Relaxed structures: In5AlAs6

Biaxial strain was applied to In5AlAs6 in the (0001) plane. Positive strain is tensile. Indices refer to the conventional cell of the ordered crystal (P3m1). On the cubic axes of the simpler crystal in which Al and In aren't told apart, (0001) is of the type {111}. The atoms and the rest of the lattice relaxed, so that the only stress is the imposed one.

In5AlAs6 (P3m1), relaxed in LDA (VASP):
{"group": "P3m1", "cell": {"a": 4.223, "c": 20.697}, "sites": [["Al", "1a", 0, 0, 0.3748], ["As", "1a", 0, 0, 0.0011], ["As", "1a", 0, 0, 0.4926], ["As", "1b", "1/3", "2/3", 0.1707], ["As", "1b", "1/3", "2/3", 0.662], ["As", "1c", "2/3", "1/3", 0.3413], ["As", "1c", "2/3", "1/3", 0.8315], ["In", "1a", 0, 0, 0.8751], ["In", "1b", "1/3", "2/3", 0.0448], ["In", "1b", "1/3", "2/3", 0.5361], ["In", "1c", "2/3", "1/3", 0.2145], ["In", "1c", "2/3", "1/3", 0.7054]]}

In5AlAs6 (P3m1), -0.75% biaxial strain in the (0001) plane, relaxed in LDA (VASP):
{"group": "P3m1", "cell": {"a": 4.192, "c": 20.793}, "sites": [["Al", "1a", 0, 0, 0.3749], ["As", "1a", 0, 0, 0.0008], ["As", "1a", 0, 0, 0.4922], ["As", "1b", "1/3", "2/3", 0.1704], ["As", "1b", "1/3", "2/3", 0.6616], ["As", "1c", "2/3", "1/3", 0.3411], ["As", "1c", "2/3", "1/3", 0.8311], ["In", "1a", 0, 0, 0.8755], ["In", "1b", "1/3", "2/3", 0.0452], ["In", "1b", "1/3", "2/3", 0.5364], ["In", "1c", "2/3", "1/3", 0.2149], ["In", "1c", "2/3", "1/3", 0.7058]]}

In5AlAs6 (P3m1), -1.5% biaxial strain in the (0001) plane, relaxed in LDA (VASP):
{"group": "P3m1", "cell": {"a": 4.16, "c": 20.897}, "sites": [["Al", "1a", 0, 0, 0.3751], ["As", "1a", 0, 0, 0.0005], ["As", "1a", 0, 0, 0.4918], ["As", "1b", "1/3", "2/3", 0.1701], ["As", "1b", "1/3", "2/3", 0.6612], ["As", "1c", "2/3", "1/3", 0.3407], ["As", "1c", "2/3", "1/3", 0.8308], ["In", "1a", 0, 0, 0.8759], ["In", "1b", "1/3", "2/3", 0.0456], ["In", "1b", "1/3", "2/3", 0.5368], ["In", "1c", "2/3", "1/3", 0.2153], ["In", "1c", "2/3", "1/3", 0.7062]]}

In5AlAs6 (P3m1), -2.25% biaxial strain in the (0001) plane, relaxed in LDA (VASP):
{"group": "P3m1", "cell": {"a": 4.128, "c": 20.998}, "sites": [["Al", "1a", 0, 0, 0.3753], ["As", "1a", 0, 0, 0.0001], ["As", "1a", 0, 0, 0.4913], ["As", "1b", "1/3", "2/3", 0.1698], ["As", "1b", "1/3", "2/3", 0.6608], ["As", "1c", "2/3", "1/3", 0.3404], ["As", "1c", "2/3", "1/3", 0.8304], ["In", "1a", 0, 0, 0.8763], ["In", "1b", "1/3", "2/3", 0.046], ["In", "1b", "1/3", "2/3", 0.5371], ["In", "1c", "2/3", "1/3", 0.2157], ["In", "1c", "2/3", "1/3", 0.7066]]}

In5AlAs6 (P3m1), -2.25% biaxial strain in the (0001) plane, other dimensions held, relaxed in LDA (VASP):
{"group": "P3m1", "cell": {"a": 4.128, "c": 20.697}, "sites": [["Al", "1a", 0, 0, 0.3749], ["As", "1a", 0, 0, 0.0005], ["As", "1a", 0, 0, 0.4916], ["As", "1b", "1/3", "2/3", 0.1702], ["As", "1b", "1/3", "2/3", 0.6612], ["As", "1c", "2/3", "1/3", 0.3409], ["As", "1c", "2/3", "1/3", 0.8308], ["In", "1a", 0, 0, 0.8759], ["In", "1b", "1/3", "2/3", 0.0456], ["In", "1b", "1/3", "2/3", 0.5367], ["In", "1c", "2/3", "1/3", 0.2154], ["In", "1c", "2/3", "1/3", 0.7062]]}
